Relaxed structures: ScSb

Films of ScSb with (11-20) faces were cut to different thicknesses. Each has the bulk's composition, and bare surfaces. The in-plane lattice was held at the bulk's, and all atoms relaxed.

The (11-20) surface of ScSb (P63/mmc), 4.1 Å film, relaxed in r2SCAN:
16
Lattice="13.7245 0 0 0 7.2045 0 0 0 15.0495" pbc="T T F"
Sb 10.293 0.168 6.141
Sb 0 3.602 6.133
Sb 6.862 3.602 6.133
Sb 3.431 7.036 6.141
Sc 1.712 1.716 7.412
Sc 5.15 1.716 7.412
Sc 8.575 5.488 7.412
Sc 12.012 5.488 7.412
Sc 8.575 1.886 7.637
Sc 12.012 1.886 7.637
Sc 1.712 5.318 7.637
Sc 5.15 5.318 7.637
Sb 0 0 8.917
Sb 6.862 0 8.917
Sb 3.431 3.434 8.908
Sb 10.293 3.77 8.908

The (11-20) surface of ScSb (P63/mmc), 4.1 Å film, relaxed in PBEsol:
16
Lattice="13.5931 0 0 0 7.0992 0 0 0 15.0495" pbc="T T F"
Sb 0 3.55 6.143
Sb 6.797 3.55 6.143
Sb 10.195 0.451 6.207
Sb 3.398 6.648 6.207
Sc 1.676 1.541 7.222
Sc 5.12 1.541 7.222
Sc 8.473 5.558 7.222
Sc 11.917 5.558 7.222
Sc 8.473 2.009 7.828
Sc 11.917 2.009 7.828
Sc 1.676 5.091 7.828
Sc 5.12 5.091 7.828
Sb 3.398 3.099 8.842
Sb 10.195 4.001 8.842
Sb 0 0 8.906
Sb 6.797 0 8.906

The (11-20) surface of ScSb (P63/mmc), 6.1 Å film, relaxed in r2SCAN:
24
Lattice="13.7245 0 0 0 7.2045 0 0 0 17.0989" pbc="T T F"
Sb 10.293 0.821 6.402
Sb 0 3.602 6.358
Sb 6.862 3.602 6.358
Sb 3.431 6.384 6.402
Sc 1.641 1.352 6.683
Sc 5.221 1.352 6.683
Sc 8.503 5.853 6.683
Sc 12.083 5.853 6.683
Sb 0 0 8.549
Sb 6.862 0 8.549
Sc 8.538 2.296 8.549
Sc 12.049 2.296 8.549
Sb 3.431 2.617 8.549
Sb 10.293 4.588 8.549
Sc 1.675 4.909 8.549
Sc 5.187 4.909 8.549
Sc 1.641 1.352 10.416
Sc 5.221 1.352 10.416
Sc 8.503 5.853 10.416
Sc 12.083 5.853 10.416
Sb 10.293 0.821 10.696
Sb 0 3.602 10.741
Sb 6.862 3.602 10.741
Sb 3.431 6.384 10.696

The (11-20) surface of ScSb (P63/mmc), 6.1 Å film, relaxed in PBEsol:
24
Lattice="13.5931 0 0 0 7.0992 0 0 0 17.0989" pbc="T T F"
Sb 0 3.55 6.358
Sb 6.797 3.55 6.358
Sb 10.195 0.877 6.498
Sb 3.398 6.223 6.498
Sc 1.624 1.306 6.681
Sc 5.172 1.306 6.681
Sc 8.421 5.794 6.681
Sc 11.969 5.794 6.681
Sb 0 0 8.549
Sb 6.797 0 8.549
Sc 8.441 2.301 8.549
Sc 11.949 2.301 8.549
Sb 3.398 2.528 8.549
Sb 10.195 4.571 8.549
Sc 1.644 4.798 8.549
Sc 5.152 4.798 8.549
Sc 1.624 1.306 10.418
Sc 5.172 1.306 10.418
Sc 8.421 5.794 10.418
Sc 11.969 5.794 10.418
Sb 10.195 0.877 10.601
Sb 3.398 6.223 10.601
Sb 0 3.55 10.74
Sb 6.797 3.55 10.74

The (11-20) surface of ScSb (P63/mmc), 8.2 Å film, relaxed in r2SCAN:
32
Lattice="13.7245 0 0 0 7.2045 0 0 0 19.1484" pbc="T T F"
Sb 0 3.602 6.264
Sb 6.862 3.602 6.264
Sb 10.293 0.827 6.365
Sb 3.431 6.378 6.365
Sc 1.623 1.33 6.839
Sc 5.239 1.33 6.839
Sc 8.485 5.875 6.839
Sc 12.101 5.875 6.839
Sc 8.566 2.295 8.276
Sc 12.021 2.295 8.276
Sc 1.704 4.91 8.276
Sc 5.158 4.91 8.276
Sb 3.431 2.562 8.644
Sb 10.293 4.642 8.644
Sb 0 0 8.725
Sb 6.862 0 8.725
Sb 0 3.602 10.423
Sb 6.862 3.602 10.423
Sb 10.293 1.04 10.505
Sb 3.431 6.165 10.505
Sc 1.704 1.307 10.872
Sc 5.158 1.307 10.872
Sc 8.566 5.897 10.872
Sc 12.021 5.897 10.872
Sc 8.485 2.272 12.31
Sc 12.101 2.272 12.31
Sc 1.623 4.932 12.31
Sc 5.239 4.932 12.31
Sb 3.431 2.775 12.783
Sb 10.293 4.429 12.783
Sb 0 0 12.885
Sb 6.862 0 12.885

The (11-20) surface of ScSb (P63/mmc), 8.2 Å film, relaxed in PBEsol:
32
Lattice="13.5931 0 0 0 7.0992 0 0 0 19.1484" pbc="T T F"
Sb 0 3.55 6.287
Sb 6.797 3.55 6.287
Sb 10.195 0.85 6.45
Sb 3.398 6.249 6.45
Sc 1.6 1.295 6.855
Sc 5.197 1.295 6.855
Sc 8.396 5.804 6.855
Sc 11.993 5.804 6.855
Sc 8.476 2.286 8.31
Sc 11.914 2.286 8.31
Sc 1.68 4.813 8.31
Sc 5.117 4.813 8.31
Sb 0 0 8.746
Sb 6.797 0 8.746
Sb 3.398 2.49 8.671
Sb 10.195 4.609 8.671
Sb 0 3.55 10.402
Sb 6.797 3.55 10.402
Sb 10.195 1.059 10.477
Sb 3.398 6.04 10.477
Sc 1.68 1.263 10.838
Sc 5.117 1.263 10.838
Sc 8.476 5.836 10.838
Sc 11.914 5.836 10.838
Sc 8.396 2.254 12.294
Sc 11.993 2.254 12.294
Sc 1.6 4.845 12.294
Sc 5.197 4.845 12.294
Sb 3.398 2.7 12.698
Sb 10.195 4.4 12.698
Sb 0 0 12.861
Sb 6.797 0 12.861

The (11-20) surface of ScSb (P63/mmc), 10.2 Å film, relaxed in r2SCAN:
40
Lattice="13.7245 0 0 0 7.2045 0 0 0 21.1979" pbc="T T F"
Sb 0 3.602 6.269
Sb 6.862 3.602 6.269
Sb 10.293 0.855 6.395
Sb 3.431 6.349 6.395
Sc 1.635 1.33 6.713
Sc 5.227 1.33 6.713
Sc 8.498 5.874 6.713
Sc 12.089 5.874 6.713
Sc 8.545 2.333 8.394
Sc 12.042 2.333 8.394
Sc 1.683 4.871 8.394
Sc 5.18 4.871 8.394
Sb 0 0 8.588
Sb 6.862 0 8.588
Sb 3.431 2.537 8.562
Sb 10.293 4.668 8.562
Sb 10.293 1.17 10.599
Sc 1.688 1.254 10.599
Sc 5.174 1.254 10.599
Sb 0 3.602 10.599
Sb 6.862 3.602 10.599
Sb 3.431 6.035 10.599
Sc 8.55 5.951 10.599
Sc 12.037 5.951 10.599
Sb 0 0 12.61
Sb 6.862 0 12.61
Sb 3.431 2.537 12.636
Sb 10.293 4.668 12.636
Sc 8.545 2.333 12.803
Sc 12.042 2.333 12.803
Sc 1.683 4.871 12.803
Sc 5.18 4.871 12.803
Sc 1.635 1.33 14.485
Sc 5.227 1.33 14.485
Sc 8.498 5.874 14.485
Sc 12.089 5.874 14.485
Sb 10.293 0.855 14.803
Sb 3.431 6.349 14.803
Sb 0 3.602 14.929
Sb 6.862 3.602 14.929

The (11-20) surface of ScSb (P63/mmc), 10.2 Å film, relaxed in PBEsol:
40
Lattice="13.5931 0 0 0 7.0992 0 0 0 21.1979" pbc="T T F"
Sb 0 3.55 6.302
Sb 6.797 3.55 6.302
Sb 10.195 0.885 6.511
Sb 3.398 6.214 6.511
Sc 1.619 1.297 6.744
Sc 5.178 1.297 6.744
Sc 8.415 5.802 6.744
Sc 11.974 5.802 6.744
Sc 8.449 2.325 8.437
Sc 11.941 2.325 8.437
Sc 1.653 4.774 8.437
Sc 5.144 4.774 8.437
Sb 0 0 8.616
Sb 6.797 0 8.616
Sb 3.398 2.475 8.595
Sb 10.195 4.624 8.595
Sc 1.672 1.221 10.599
Sc 5.125 1.221 10.599
Sb 10.195 1.187 10.599
Sb 0 3.55 10.599
Sb 6.797 3.55 10.599
Sb 3.398 5.912 10.599
Sc 8.468 5.879 10.599
Sc 11.921 5.879 10.599
Sb 0 0 12.582
Sb 6.797 0 12.582
Sb 3.398 2.475 12.603
Sb 10.195 4.624 12.603
Sc 8.449 2.325 12.761
Sc 11.941 2.325 12.761
Sc 1.653 4.774 12.761
Sc 5.144 4.774 12.761
Sc 1.619 1.297 14.454
Sc 5.178 1.297 14.454
Sc 8.415 5.802 14.454
Sc 11.974 5.802 14.454
Sb 10.195 0.885 14.687
Sb 3.398 6.214 14.687
Sb 0 3.55 14.895
Sb 6.797 3.55 14.895
